Relaxed structures: GeSi3

In strained GeSi3, one Ge atom in 9 was replaced by Al, P or As. All runs used one cell of 36 atoms, in which the atoms and the lattice normal to the strained plane relaxed.

Al substituting for Ge in GeSi3 (P3m1), under -1.5% of biaxial strain in the (0001) plane, 1 in 9, relaxed in PBE (GPAW):
{"group": "R3m", "cell": {"a": 11.533, "c": 19.533}, "sites": [["Al", "3a", 0, 0, 0.1427], ["Ge", "3a", 0, 0, 0.4784], ["Ge", "3a", 0, 0, 0.8113], ["Ge", "18c", 0.0005, 0.3354, 0.8115], ["Si", "3a", 0, 0, 0.0179], ["Si", "3a", 0, 0, 0.3535], ["Si", "3a", 0, 0, 0.6865], ["Si", "9b", 0.1097, 0.5548, 0.5224], ["Si", "9b", 0.1098, 0.5549, 0.9795], ["Si", "9b", 0.1104, 0.5552, 0.1902], ["Si", "9b", 0.1107, 0.5553, 0.3121], ["Si", "9b", 0.1108, 0.2216, 0.977], ["Si", "9b", 0.1108, 0.2217, 0.192], ["Si", "18c", 0.0006, 0.3326, 0.0202]]}

P substituting for Ge in GeSi3 (P3m1), under -1.5% of biaxial strain in the (0001) plane, 1 in 9, relaxed in PBE (GPAW):
{"group": "R3m", "cell": {"a": 11.533, "c": 19.304}, "sites": [["Ge", "3a", 0, 0, 0.4782], ["Ge", "3a", 0, 0, 0.8118], ["Ge", "18c", 0.0008, 0.3352, 0.4782], ["P", "3a", 0, 0, 0.1462], ["Si", "3a", 0, 0, 0.0232], ["Si", "3a", 0, 0, 0.3529], ["Si", "3a", 0, 0, 0.6862], ["Si", "9b", 0.1092, 0.2184, 0.1879], ["Si", "9b", 0.1102, 0.2203, 0.8578], ["Si", "9b", 0.1103, 0.2205, 0.3113], ["Si", "9b", 0.1108, 0.2216, 0.5229], ["Si", "9b", 0.1109, 0.2217, 0.6452], ["Si", "9b", 0.1111, 0.2222, 0.9811], ["Si", "18c", 0.0013, 0.3338, 0.3523]]}

As substituting for Ge in GeSi3 (P3m1), under -1.5% of biaxial strain in the (0001) plane, 1 in 9, spin-polarized, relaxed in PBE (GPAW):
{"group": "R3m", "cell": {"a": 11.533, "c": 19.457}, "sites": [["As", "3a", 0, 0, 0.1455], ["Ge", "3a", 0, 0, 0.4782], ["Ge", "3a", 0, 0, 0.8118], ["Ge", "18c", 0.0001, 0.3321, 0.8113], ["Si", "3a", 0, 0, 0.0179], ["Si", "3a", 0, 0, 0.353], ["Si", "3a", 0, 0, 0.6864], ["Si", "9b", 0.1076, 0.5538, 0.8571], ["Si", "9b", 0.1098, 0.5549, 0.646], ["Si", "9b", 0.1107, 0.2215, 0.8572], ["Si", "9b", 0.1108, 0.2216, 0.5233], ["Si", "9b", 0.1109, 0.2217, 0.6451], ["Si", "9b", 0.111, 0.2219, 0.3122], ["Si", "18c", 0.0007, 0.3339, 0.3528]]}
